Relaxed structures: Ga2NAs

Films of Ga2NAs with (11-20) faces were cut to different thicknesses. Each has the bulk's composition, and bare surfaces. Indices refer to the conventional cell of the ordered crystal (R3m). The in-plane lattice was held at the bulk's, and all atoms relaxed.

The (11-20) surface of Ga2NAs (R3m), 3.6 Å film, relaxed in PBEsol (VASP):
8
Lattice="6.3655 -0.0009 0 -2.0079 5.859 0 0 0 14.7876" pbc="T T F"
As 3.391 2.084 5.972
N -0.756 4.998 7.011
Ga 5.268 3.157 7.118
Ga 2.904 0.013 7.169
Ga 1.9 2.942 7.619
Ga 6.272 0.227 7.67
N 0.248 2.069 7.776
As 2.387 5.013 8.815

The (11-20) surface of Ga2NAs (R3m), 5.4 Å film, relaxed in PBEsol (VASP):
12
Lattice="6.3655 -0.0009 0 -2.0079 5.859 0 0 0 16.5752" pbc="T T F"
As 3.168 2.309 6.023
Ga 2.855 0.006 6.624
N -0.806 5.003 6.744
Ga -1.007 3.127 6.9
Ga 0.302 0.022 8.288
N 0.144 2.109 8.288
Ga 2.079 2.672 8.288
As 2.385 5.065 8.288
Ga -1.007 3.127 9.675
N -0.806 5.003 9.831
Ga 2.855 0.006 9.952
As 3.168 2.309 10.553

The (11-20) surface of Ga2NAs (R3m), 7.2 Å film, relaxed in PBEsol (VASP):
16
Lattice="6.3655 -0.0009 0 -2.0079 5.859 0 0 0 18.3628" pbc="T T F"
As 3.206 2.294 5.871
Ga 2.834 0.073 6.73
Ga 5.275 3.111 7.045
N -0.793 4.997 6.963
Ga 2.002 2.737 8.004
N 0.133 2.138 8.25
Ga 0.272 0.069 8.345
As 2.322 5.085 8.371
As 3.326 2.155 9.992
Ga -0.732 2.999 10.018
N -0.871 5.068 10.113
Ga 0.998 5.666 10.359
Ga 6.279 0.181 11.318
N 0.211 2.068 11.4
Ga 1.83 3.002 11.633
As 2.202 5.223 12.492
